Tetragonal MoMn2Pt from first principles

This crystal was modelled from CrMn2Pt (P4/mmm) by replacing Cr by Mo.

Method
Our DFT code relaxed the cell in PBEsol, with our DFT code's soft PAW datasets, plane waves to 420 eV, Gaussian smearing of 0.1 eV. A copy was also relaxed with the machine-learned potential PET-OMat-S.

Computing times, on virtual CPUs of a shared AMD EPYC server
Method | k-points | One run
PBEsol (our DFT code) | 9×9×10 | 33 s on 1 CPU
TM (VASP) | 9×9×10 | not given
PET-OMat-S | n/a | under 1 s on 1 CPU
PBEsol+DMFT (w2dynamics) | 16×16×16 | not given
One run is the wall time to compute the 4-atom cell from scratch, at fixed geometry with those k-points, plus any analysis of its bands, orbitals and charges, which differs between methods. DMFT's k-points and times are for primitive cells, which can have fewer atoms, and one run covers its bands and all the iterations of its loop.

The formation energy's elemental references include antiferromagnetic fcc Mn. The Fermi velocity is from interpolated bands, which at times puts it 10 to 20% too low. The density of states is a broadened average over interpolated bands, and can be 20% or more from the value at the Fermi level itself. Bulk MoMn2Pt was computed with parallel spins. At its relaxed geometry under PBEsol, one antiparallel start ends within 15 meV per magnetic atom, so the true order is left open.

Structure
The crystal is tetragonal, P4/mmm (No. 123), with a = 3.793 Å, c = 3.580 Å. Its sites are Mo 1a (0, 0, 0); Mn 2e (0, 1/2, 1/2); Pt 1c (1/2, 1/2, 0).

Stability
At 0 K, PBEsol finds no imaginary vibration at the zone centre.

Properties
Property | Method and value
Formation energy (eV/atom) | PBEsol gives −0.134, PET-OMat-S gives −0.169
Spin moment per atom (μB) | PBEsol gives 0.47
Volume per atom (Å³) | PBEsol gives 12.87, PET-OMat-S gives 13.80
Bulk modulus (GPa) | PBEsol gives 265, PET-OMat-S gives 110
Density of states at E_F (states/eV per atom) | PBEsol gives 0.81
Shear modulus (GPa) | PBEsol gives 145, PET-OMat-S gives 94
Debye temperature from elasticity (K) | PBEsol gives 474, PET-OMat-S gives 381
Highest phonon at Γ (cm⁻¹) | PBEsol gives 252, PET-OMat-S gives 234
Mean Fermi velocity (10⁵ m/s) | PBEsol gives 3.9

It has no band gap in PBEsol, and the states at the Fermi level are mainly Mn d. r2SCAN in the program VASP has no result, as it relaxes the crystal to another structure. The hybrid HSE06 in our DFT code has no result, as its electronic state failed the program's own checks. Dynamical mean-field theory (PBEsol+DMFT in w2dynamics; U = 6 eV and J = 0.76 eV on Mn d; U = 3.2 eV and J = 0.53 eV on Mo d) describes the paramagnet at 600 K. Such results depend on U and J. The paramagnet is a metal whose quasiparticles are damped, so its mass enhancement is rough. It has a mass enhancement of 2.5 and unscreened d moments of up to 1.2 μB.